Relaxed structures: Ta3W4Ag

A uniaxial stress strained Ta3W4Ag along [010]. Positive strain is tensile. Indices refer to the conventional cell of the ordered crystal (Pm). The atoms and the rest of the lattice relaxed, so that the only stress is the imposed one.

Ta3W4Ag (Pm), -0.5% uniaxial strain along [010], relaxed in PBE (VASP):
{"group": "Pm", "cell": {"a": 2.763, "b": 4.632, "c": 10.651, "beta": 94.88}, "sites": [["Ag", "1b", 0.8876, 0.5, 0.6247], ["Ta", "1a", 0.7392, 0, 0.25], ["Ta", "1b", 0.1312, 0.5, 0.3741], ["Ta", "1b", 0.626, 0.5, 0.8753], ["W", "1a", 0.0124, 0, 0.9988], ["W", "1a", 0.2468, 0, 0.7569], ["W", "1a", 0.4897, 0, 0.4979], ["W", "1b", 0.367, 0.5, 0.1223]]}

Ta3W4Ag (Pm), +0.5% uniaxial strain along [010], relaxed in PBE (VASP):
{"group": "Pm", "cell": {"a": 2.758, "b": 4.678, "c": 10.606, "beta": 95.06}, "sites": [["Ag", "1b", 0.8901, 0.5, 0.6246], ["Ta", "1a", 0.7412, 0, 0.2502], ["Ta", "1b", 0.1365, 0.5, 0.374], ["Ta", "1b", 0.6205, 0.5, 0.8751], ["W", "1a", 0.0099, 0, 0.9987], ["W", "1a", 0.2408, 0, 0.7569], ["W", "1a", 0.4939, 0, 0.4981], ["W", "1b", 0.367, 0.5, 0.1224]]}

Ta3W4Ag (Pm), +1% uniaxial strain along [010], relaxed in PBE (VASP):
{"group": "Pm", "cell": {"a": 2.755, "b": 4.702, "c": 10.586, "beta": 95.14}, "sites": [["Ag", "1b", 0.8912, 0.5, 0.6245], ["Ta", "1a", 0.7422, 0, 0.2503], ["Ta", "1b", 0.139, 0.5, 0.374], ["Ta", "1b", 0.6181, 0.5, 0.875], ["W", "1a", 0.0088, 0, 0.9987], ["W", "1a", 0.238, 0, 0.7569], ["W", "1a", 0.4958, 0, 0.4982], ["W", "1b", 0.3671, 0.5, 0.1225]]}

Ta3W4Ag (Pm), +1% uniaxial strain along [010], other dimensions held, relaxed in PBE (VASP):
{"group": "Pm", "cell": {"a": 2.761, "b": 4.702, "c": 10.628, "beta": 94.97}, "sites": [["Ag", "1b", 0.8905, 0.5, 0.6245], ["Ta", "1a", 0.7411, 0, 0.2502], ["Ta", "1b", 0.1374, 0.5, 0.3738], ["Ta", "1b", 0.6199, 0.5, 0.8753], ["W", "1a", 0.0099, 0, 0.9988], ["W", "1a", 0.24, 0, 0.7572], ["W", "1a", 0.4943, 0, 0.4978], ["W", "1b", 0.3669, 0.5, 0.1224]]}
